Computed properties of Sr2CdAg4Ga3 (P-4m2)

This crystal was built from Sr2MgAg4Ga3 (P-4m2) by replacing Mg by Cd.

How was it computed?
Structure relaxed by r2SCAN in the program VASP. Relaxed separately: PBEsol (GPAW) and the machine-learned potential PET-OMAD-S.

Computing times, on virtual CPUs of a shared Intel Xeon server
Method | k-points | One run
r2SCAN (VASP) | 8×8×3 | not given
PBEsol (GPAW) | 8×8×3 | 3.2 min on 2 CPUs
PET-OMAD-S | n/a | under 1 s on 1 CPU
One run is the wall time to compute the 10-atom cell from scratch, at fixed geometry with those k-points, plus any analysis of its bands, orbitals and charges, which differs between methods.

Optical values are for the mean permittivity over polarisations, from direct transitions, broadened by 0.1 eV or more, and lack excitons, local fields and phonons. They have a k-mesh of their own (12×12×4), which can leave them a few per cent off. Free electrons have Gaussian fillings of 0.2 eV here, and an assumed damping of 0.1 eV. In tests on known metals, the reflectance of orange or red light was typically 5 points off, but up to 30 in coloured ones such as copper and gold. In tests on known crystals, the index and extinction at 193 nm were typically 0.1 off, and at times 0.6. The density of states is a broadened average over interpolated bands, and can be 20% or more from the value at the Fermi level itself.

Where are the atoms?
The crystal is tetragonal (P-4m2). Its primitive cell in POSCAR format:
Sr2CdAg4Ga3
1.0
4.4856 0 0
0 4.4856 0
0 0 11.2161
Cd Ga Sr Ag
1 3 2 4
Direct
0 0 0
0.5 0.5 0
0 0.5 0.6236
0.5 0 0.3764
0 0.5 0.2583
0.5 0 0.7417
0.5 0.5 0.5
0 0 0.5
0 0.5 0.8553
0.5 0 0.1447

What does the calculation predict?
Property | Method and value
Formation energy (eV/atom) | r2SCAN gives −0.297, PBEsol gives −0.305, PET-OMAD-S gives −0.298
Volume per atom (Å³) | r2SCAN gives 22.57, PBEsol gives 21.87, PET-OMAD-S gives 21.88
Reflectance at 589 nm (%) | r2SCAN gives 73.2, PBEsol gives 76.1
Refractive index at 589 nm | r2SCAN gives 1.34, PBEsol gives 1.16
Extinction coefficient at 193 nm | r2SCAN gives 1.64, PBEsol gives 1.66
Bulk modulus (GPa) | PET-OMAD-S gives 58
Density of states at E_F (states/eV per atom) | r2SCAN gives 0.49, PBEsol gives 0.51

It has no band gap in r2SCAN.

What is known of its stability?
At 0 K, PET-OMAD-S finds no imaginary vibration in a supercell of 40 atoms.